Crystal record: V5WN6 (P-62m)

V5WN6 was modelled from WN (P-6m2) by replacing 83.3% of the W by V in an ordered pattern.

We optimised the atoms and lattice with plane-wave r2SCAN in VASP, keeping the symmetry. For comparison we relaxed it with LDA (GPAW).

Computing times, on virtual CPUs of a shared Intel Xeon server
Method | k-points | One run
r2SCAN (VASP) | 7×7×6 | not given
LDA (GPAW) | 7×7×6 | 8.4 min on 8 CPUs
SCAN+rVV10 (VASP) | 7×7×6 | not given
revTPSS (VASP) | 7×7×6 | not given
HSE06 (VASP) | 6×6×6 | not given
PBEsol+DMFT (w2dynamics) | 12×12×8 | not given
One run is the wall time to compute the 12-atom cell from scratch, at fixed geometry with those k-points, plus any analysis of its bands, orbitals and charges, which differs between methods. HSE06 (VASP) takes its exact exchange from every second k-point along each axis. DMFT's k-points and times are for primitive cells, which can have fewer atoms, and one run covers its bands and all the iterations of its loop.

The thermal expansion is from quasi-harmonic theory to first order, for the perfect crystal. Against 74 measured crystals, r2SCAN's mean coefficient was typically 10% off, and one time in ten 30% or more. PBEsol's was no worse, at 9% and 21%. The phonons were computed in supercells, with k-meshes of their own and a smearing of 0.3 eV. The heat capacity is that of harmonic phonons and any free electrons at the static lattice, with the work of expansion. Against 65 measured crystals, the heat capacity in r2SCAN or PBEsol was typically 1.5% off, and one time in ten 5% or more.

The crystal is hexagonal (P-62m). Its primitive cell in extended XYZ format, in Å:
12
Lattice="0 4.7835 0 -4.1426 -2.3917 0 0 0 5.3423" pbc="T T T"
N -0.014 1.587 1.323
N -0.014 1.587 4.019
N -2.762 1.61 1.323
N -2.762 1.61 4.019
N -1.367 3.978 1.323
N -1.367 3.978 4.019
V 0 0 0
V 0 0 2.671
V -2.762 0 0
V -1.381 2.392 0
V -1.381 2.392 2.671
W -2.762 0 2.671

Property | r2SCAN | LDA
Formation energy (eV/atom) | −1.250 | −1.472
Volume per atom (Å³) | 8.82 | 8.46
Mean linear thermal expansion coefficient at 300 K (10⁻⁶/K) | 4.44 | n/a
Heat capacity at constant pressure at 300 K (J/(K·mol of atoms)) | 16.9 | n/a

It has no band gap in r2SCAN, and the states at the Fermi level are mainly V d. It has none in HSE06 either. Dynamical mean-field theory (PBEsol+DMFT in w2dynamics; U = 5.8 eV and J = 0.64 eV on V d; a static U of 6 eV on N p) describes the paramagnet at 600 K. Such results depend on U and J, and some true Mott insulators stay metals. The paramagnet is a Fermi liquid. It has a mass enhancement of 1.2 and no large unscreened d moment.

At 0 K, r2SCAN finds no imaginary vibration at the zone centre.